Relaxed structures: WSTe

One point defect at a time was put into a sheet of WSTe: Te vacancy; W-on-Te antisite. The perfect cell has 48 atoms. Its lattice was held, and the atoms relaxed.

A sheet of WSTe, relaxed in HSE06:
48
Lattice="13.3331 0 0 -6.6665 11.5468 0 0 0 16.4198" pbc="T T F"
Te 0 1.924 6.534
Te 3.333 1.924 6.534
Te 6.667 1.924 6.534
Te 10 1.924 6.534
Te -1.667 4.811 6.534
Te 1.667 4.811 6.534
Te 5 4.811 6.534
Te 8.333 4.811 6.534
Te -3.333 7.698 6.534
Te 0 7.698 6.534
Te 3.333 7.698 6.534
Te 6.667 7.698 6.534
Te -5 10.585 6.534
Te -1.667 10.585 6.534
Te 1.667 10.585 6.534
Te 5 10.585 6.534
W 1.667 0.962 8.421
W 5 0.962 8.421
W 8.333 0.962 8.421
W 11.666 0.962 8.421
W 0 3.849 8.421
W 3.333 3.849 8.421
W 6.667 3.849 8.421
W 10 3.849 8.421
W -1.667 6.736 8.421
W 1.667 6.736 8.421
W 5 6.736 8.421
W 8.333 6.736 8.421
W -3.333 9.622 8.421
W 0 9.622 8.421
W 3.333 9.622 8.421
W 6.667 9.622 8.421
S 0 1.924 9.894
S 3.333 1.924 9.894
S 6.667 1.924 9.894
S 10 1.924 9.894
S -1.667 4.811 9.894
S 1.667 4.811 9.894
S 5 4.811 9.894
S 8.333 4.811 9.894
S -3.333 7.698 9.894
S 0 7.698 9.894
S 3.333 7.698 9.894
S 6.667 7.698 9.894
S -5 10.585 9.894
S -1.667 10.585 9.894
S 1.667 10.585 9.894
S 5 10.585 9.894

A sheet of WSTe, relaxed in r2SCAN+rVV10:
48
Lattice="13.3841 0 0 -6.6921 11.591 0 0 0 16.4198" pbc="T T F"
Te 0 1.932 6.529
Te 3.346 1.932 6.529
Te 6.692 1.932 6.529
Te 10.038 1.932 6.529
Te -1.673 4.83 6.529
Te 1.673 4.83 6.529
Te 5.019 4.83 6.529
Te 8.365 4.83 6.529
Te -3.346 7.727 6.529
Te 0 7.727 6.529
Te 3.346 7.727 6.529
Te 6.692 7.727 6.529
Te -5.019 10.625 6.529
Te -1.673 10.625 6.529
Te 1.673 10.625 6.529
Te 5.019 10.625 6.529
W 1.673 0.966 8.423
W 5.019 0.966 8.423
W 8.365 0.966 8.423
W 11.711 0.966 8.423
W 0 3.864 8.423
W 3.346 3.864 8.423
W 6.692 3.864 8.423
W 10.038 3.864 8.423
W -1.673 6.761 8.423
W 1.673 6.761 8.423
W 5.019 6.761 8.423
W 8.365 6.761 8.423
W -3.346 9.659 8.423
W 0 9.659 8.423
W 3.346 9.659 8.423
W 6.692 9.659 8.423
S 0 1.932 9.898
S 3.346 1.932 9.898
S 6.692 1.932 9.898
S 10.038 1.932 9.898
S -1.673 4.83 9.898
S 1.673 4.83 9.898
S 5.019 4.83 9.898
S 8.365 4.83 9.898
S -3.346 7.727 9.898
S 0 7.727 9.898
S 3.346 7.727 9.898
S 6.692 7.727 9.898
S -5.019 10.625 9.898
S -1.673 10.625 9.898
S 1.673 10.625 9.898
S 5.019 10.625 9.898

A neutral Te vacancy in a sheet of WSTe, 48-atom cell, relaxed in HSE06:
47
Lattice="13.3331 0 0 -6.6665 11.5468 0 0 0 16.4198" pbc="T T F"
Te 6.667 1.932 6.514
Te 4.975 4.797 6.548
Te 8.358 4.797 6.548
Te -3.34 7.694 6.514
Te 0 7.678 6.494
Te 3.34 7.694 6.514
Te 6.667 7.726 6.548
Te -1.684 10.595 6.494
Te 1.684 10.595 6.494
Te 3.212 1.93 6.559
Te 10.121 1.93 6.559
Te -1.611 4.704 6.559
Te 1.611 4.704 6.559
Te -5.065 10.687 6.559
Te 5.065 10.687 6.559
W 4.98 0.96 8.39
W 8.353 0.96 8.39
W 3.301 3.83 8.448
W 6.667 3.839 8.417
W 10.032 3.83 8.448
W -1.655 6.719 8.39
W 1.655 6.719 8.39
W 4.991 6.741 8.417
W 8.342 6.741 8.417
W -3.342 9.64 8.39
W 0 9.622 8.371
W 3.342 9.64 8.39
W 6.667 9.66 8.448
W 1.525 1.044 8.487
W 11.809 1.044 8.487
W 0 3.685 8.487
S 3.303 1.889 9.901
S 6.667 1.901 9.864
S 10.03 1.889 9.901
S -1.621 4.803 9.901
S 1.621 4.803 9.901
S 4.994 4.808 9.885
S 8.339 4.808 9.885
S -3.313 7.709 9.864
S 0 7.702 9.852
S 3.313 7.709 9.864
S 6.667 7.705 9.885
S -4.984 10.628 9.901
S -1.663 10.583 9.852
S 1.663 10.583 9.852
S 4.984 10.628 9.901
S 0 1.924 10.094

A neutral Te vacancy in a sheet of WSTe, 48-atom cell, relaxed in PBEsol:
47
Lattice="13.2633 0 0 -6.6317 11.4864 0 0 0 16.4198" pbc="T T F"
Te 3.2 1.919 6.544
Te 6.632 1.923 6.5
Te 10.063 1.919 6.544
Te -1.605 4.683 6.544
Te 1.605 4.683 6.544
Te 4.949 4.772 6.536
Te 8.314 4.772 6.536
Te 0 7.638 6.484
Te -3.324 7.653 6.5
Te 3.324 7.653 6.5
Te 6.632 7.686 6.536
Te -1.675 10.539 6.484
Te 1.675 10.539 6.484
Te -5.036 10.627 6.544
Te 5.036 10.627 6.544
W 4.956 0.96 8.395
W 8.307 0.96 8.395
W 6.632 3.818 8.422
W -1.651 6.684 8.395
W 1.651 6.684 8.395
W 4.964 6.706 8.422
W 8.299 6.706 8.422
W -3.327 9.586 8.395
W 0 9.572 8.379
W 3.327 9.586 8.395
W 1.519 1.037 8.484
W 11.744 1.037 8.484
W 0 3.669 8.484
W 3.282 3.809 8.453
W 9.982 3.809 8.453
W 6.632 9.611 8.453
S 3.286 1.877 9.908
S 6.632 1.891 9.877
S 9.977 1.877 9.908
S -1.611 4.779 9.908
S 1.611 4.779 9.908
S 4.966 4.782 9.893
S 8.297 4.782 9.893
S -3.296 7.669 9.877
S 0 7.659 9.862
S 3.296 7.669 9.877
S 6.632 7.666 9.893
S -1.656 10.528 9.862
S 1.656 10.528 9.862
S -4.956 10.574 9.908
S 4.956 10.574 9.908
S 0 1.914 10.102

A neutral Te vacancy in a sheet of WSTe, 48-atom cell, relaxed in r2SCAN:
47
Lattice="13.4498 0 0 -6.7249 11.6478 0 0 0 16.4198" pbc="T T F"
Te 6.725 1.949 6.512
Te 5.017 4.838 6.546
Te 8.433 4.838 6.546
Te 0 7.743 6.493
Te -3.369 7.762 6.512
Te 3.369 7.762 6.512
Te 6.725 7.796 6.546
Te -1.701 10.688 6.493
Te 1.701 10.688 6.493
Te 3.234 1.947 6.558
Te 10.216 1.947 6.558
Te -1.621 4.739 6.558
Te 1.621 4.739 6.558
Te -5.113 10.786 6.558
Te 5.113 10.786 6.558
W 5.022 0.971 8.391
W 8.427 0.971 8.391
W 6.725 3.872 8.416
W -1.671 6.776 8.391
W 1.671 6.776 8.391
W 5.034 6.8 8.416
W 8.415 6.8 8.416
W -3.373 9.725 8.391
W 0 9.707 8.371
W 3.373 9.725 8.391
W 1.531 1.057 8.491
W 11.919 1.057 8.491
W 0 3.709 8.491
W 3.327 3.862 8.451
W 10.123 3.862 8.451
W 6.725 9.747 8.451
S 3.332 1.907 9.902
S 6.725 1.919 9.863
S 10.118 1.907 9.902
S -1.636 4.844 9.902
S 1.636 4.844 9.902
S 5.037 4.849 9.882
S 8.413 4.849 9.882
S -3.343 7.777 9.863
S 0 7.768 9.85
S 3.343 7.777 9.863
S 6.725 7.773 9.882
S -5.029 10.721 9.902
S -1.679 10.676 9.85
S 1.679 10.676 9.85
S 5.029 10.721 9.902
S 0 1.941 10.108

A neutral Te vacancy in a sheet of WSTe, 48-atom cell, relaxed in r2SCAN+rVV10:
47
Lattice="13.3841 0 0 -6.6921 11.591 0 0 0 16.4198" pbc="T T F"
Te 6.692 1.939 6.507
Te 4.993 4.815 6.541
Te 8.391 4.815 6.541
Te -3.353 7.724 6.507
Te 0 7.705 6.489
Te 3.353 7.724 6.507
Te 6.692 7.757 6.541
Te -1.692 10.636 6.489
Te 1.692 10.636 6.489
Te 3.219 1.937 6.554
Te 10.165 1.937 6.554
Te -1.614 4.717 6.554
Te 1.614 4.717 6.554
Te -5.087 10.732 6.554
Te 5.087 10.732 6.554
W 4.999 0.966 8.39
W 8.385 0.966 8.39
W 6.692 3.853 8.416
W -1.663 6.744 8.39
W 1.663 6.744 8.39
W 5.01 6.767 8.416
W 8.374 6.767 8.416
W -3.356 9.676 8.39
W 0 9.659 8.371
W 3.356 9.676 8.39
W 1.524 1.052 8.49
W 11.86 1.052 8.49
W 0 3.692 8.49
W 3.313 3.844 8.45
W 10.072 3.844 8.45
W 6.692 9.698 8.45
S 3.317 1.897 9.906
S 6.692 1.909 9.868
S 10.067 1.897 9.906
S -1.628 4.821 9.906
S 1.628 4.821 9.906
S 5.013 4.826 9.887
S 8.371 4.826 9.887
S -3.327 7.739 9.868
S 0 7.73 9.855
S 3.327 7.739 9.868
S 6.692 7.734 9.887
S -1.67 10.624 9.855
S 1.67 10.624 9.855
S -5.004 10.668 9.906
S 5.004 10.668 9.906
S 0 1.932 10.112

A neutral W-on-Te antisite in a sheet of WSTe, 48-atom cell, spin-polarized, relaxed in HSE06:
48
Lattice="13.3331 0 0 -6.6665 11.5468 0 0 0 16.4198" pbc="T T F"
Te 6.667 1.923 6.513
Te 4.997 4.809 6.506
Te 8.337 4.809 6.506
Te -3.332 7.699 6.513
Te 0 7.68 6.502
Te 3.332 7.699 6.513
Te 6.667 7.702 6.506
Te -1.682 10.594 6.502
Te 1.682 10.594 6.502
W 0 1.924 6.637
Te 3.236 1.942 6.552
Te 10.097 1.942 6.552
Te -1.633 4.718 6.552
Te 1.633 4.718 6.552
Te -5.064 10.66 6.552
Te 5.064 10.66 6.552
W 4.983 0.964 8.398
W 8.351 0.964 8.398
W 3.364 3.867 8.428
W 6.667 3.856 8.394
W 9.969 3.867 8.428
W -1.659 6.72 8.398
W 1.659 6.72 8.398
W 5.006 6.732 8.394
W 8.327 6.732 8.394
W -3.343 9.637 8.398
W 0 9.622 8.381
W 3.343 9.637 8.398
W 6.667 9.586 8.428
W 1.572 1.017 8.504
W 11.761 1.017 8.504
W 0 3.74 8.504
S 3.35 1.945 9.901
S 6.667 1.912 9.856
S 9.983 1.945 9.901
S -1.693 4.815 9.901
S 1.693 4.815 9.901
S 5.025 4.826 9.888
S 8.308 4.826 9.888
S -3.322 7.704 9.856
S 0 7.698 9.861
S 3.322 7.704 9.856
S 6.667 7.669 9.888
S -5.009 10.56 9.901
S -1.666 10.584 9.861
S 1.666 10.584 9.861
S 5.009 10.56 9.901
S 0 1.924 10.108

A neutral W-on-Te antisite in a sheet of WSTe, 48-atom cell, spin-polarized, relaxed in PBEsol:
48
Lattice="13.2633 0 0 -6.6317 11.4864 0 0 0 16.4198" pbc="T T F"
Te 3.212 1.931 6.536
Te 6.632 1.912 6.496
Te 10.051 1.931 6.536
Te -1.62 4.688 6.536
Te 1.62 4.688 6.536
Te 4.97 4.784 6.482
Te 8.293 4.784 6.482
Te 0 7.638 6.491
Te -3.314 7.659 6.496
Te 3.314 7.659 6.496
Te 6.632 7.662 6.482
Te -1.675 10.539 6.491
Te 1.675 10.539 6.491
Te -5.04 10.611 6.536
Te 5.04 10.611 6.536
W 0 1.914 6.669
W 4.956 0.963 8.405
W 8.307 0.963 8.405
W 6.632 3.838 8.394
W 3.354 3.851 8.432
W 9.909 3.851 8.432
W -1.654 6.682 8.405
W 1.654 6.682 8.405
W 4.982 6.696 8.394
W 8.282 6.696 8.394
W 6.632 9.528 8.432
W -3.33 9.584 8.405
W 0 9.572 8.387
W 3.33 9.584 8.405
W 1.555 1.017 8.512
W 11.708 1.017 8.512
W 0 3.71 8.512
S 3.334 1.938 9.908
S 6.632 1.906 9.863
S 9.929 1.938 9.908
S -1.688 4.79 9.908
S 1.688 4.79 9.908
S 5.003 4.803 9.898
S 8.26 4.803 9.898
S 6.632 7.623 9.898
S -3.308 7.662 9.863
S 0 7.656 9.869
S 3.308 7.662 9.863
S -4.985 10.501 9.908
S -1.659 10.53 9.869
S 1.659 10.53 9.869
S 4.985 10.501 9.908
S 0 1.914 10.136

A neutral W-on-Te antisite in a sheet of WSTe, 48-atom cell, spin-polarized, relaxed in r2SCAN:
48
Lattice="13.4498 0 0 -6.7249 11.6478 0 0 0 16.4198" pbc="T T F"
Te 6.725 1.938 6.509
Te 5.042 4.852 6.494
Te 8.408 4.852 6.494
Te 0 7.745 6.503
Te -3.36 7.767 6.509
Te 3.36 7.767 6.509
Te 6.725 7.767 6.494
Te -1.699 10.687 6.503
Te 1.699 10.687 6.503
Te 3.26 1.959 6.551
Te 10.19 1.959 6.551
Te -1.645 4.756 6.551
Te 1.645 4.756 6.551
Te -5.11 10.758 6.551
Te 5.11 10.758 6.551
W 0 1.941 6.691
W 5.026 0.975 8.401
W 8.424 0.975 8.401
W 3.404 3.906 8.427
W 6.725 3.892 8.389
W 10.046 3.906 8.427
W -1.676 6.777 8.401
W 1.676 6.777 8.401
W 5.052 6.79 8.389
W 8.398 6.79 8.389
W -3.375 9.72 8.401
W 0 9.707 8.383
W 3.375 9.72 8.401
W 6.725 9.659 8.427
W 1.578 1.03 8.511
W 11.871 1.03 8.511
W 0 3.764 8.511
S 6.725 1.933 9.852
S 3.383 1.966 9.898
S 10.067 1.966 9.898
S -1.713 4.858 9.898
S 1.713 4.858 9.898
S 5.074 4.871 9.886
S 8.376 4.871 9.886
S 6.725 7.73 9.886
S -3.355 7.77 9.852
S 0 7.764 9.86
S 3.355 7.77 9.852
S -5.055 10.647 9.898
S 5.055 10.647 9.898
S -1.682 10.678 9.86
S 1.682 10.678 9.86
S 0 1.941 10.13

A neutral W-on-Te antisite in a sheet of WSTe, 48-atom cell, spin-polarized, relaxed in r2SCAN+rVV10:
48
Lattice="13.3841 0 0 -6.6921 11.591 0 0 0 16.4198" pbc="T T F"
Te 3.243 1.948 6.546
Te 6.692 1.93 6.504
Te 10.141 1.948 6.546
Te -1.636 4.732 6.546
Te 1.636 4.732 6.546
Te 5.016 4.828 6.492
Te 8.368 4.828 6.492
Te -3.344 7.728 6.504
Te 0 7.707 6.498
Te 3.344 7.728 6.504
Te 6.692 7.731 6.492
Te -1.69 10.635 6.498
Te 1.69 10.635 6.498
Te -5.085 10.706 6.546
Te 5.085 10.706 6.546
W 0 1.932 6.678
W 5.002 0.97 8.4
W 8.383 0.97 8.4
W 3.384 3.886 8.428
W 6.692 3.873 8.39
W 10 3.886 8.428
W -1.668 6.744 8.4
W 1.668 6.744 8.4
W 5.027 6.757 8.39
W 8.357 6.757 8.39
W 6.692 9.615 8.428
W -3.359 9.672 8.4
W 0 9.659 8.382
W 3.359 9.672 8.4
W 1.572 1.024 8.51
W 11.812 1.024 8.51
W 0 3.747 8.51
S 6.692 1.922 9.858
S 3.366 1.955 9.903
S 10.019 1.955 9.903
S -1.703 4.835 9.903
S 1.703 4.835 9.903
S 5.048 4.846 9.891
S 8.336 4.846 9.891
S -3.338 7.732 9.858
S 0 7.727 9.864
S 3.338 7.732 9.858
S 6.692 7.694 9.891
S -5.029 10.597 9.903
S -1.674 10.625 9.864
S 1.674 10.625 9.864
S 5.029 10.597 9.903
S 0 1.932 10.131
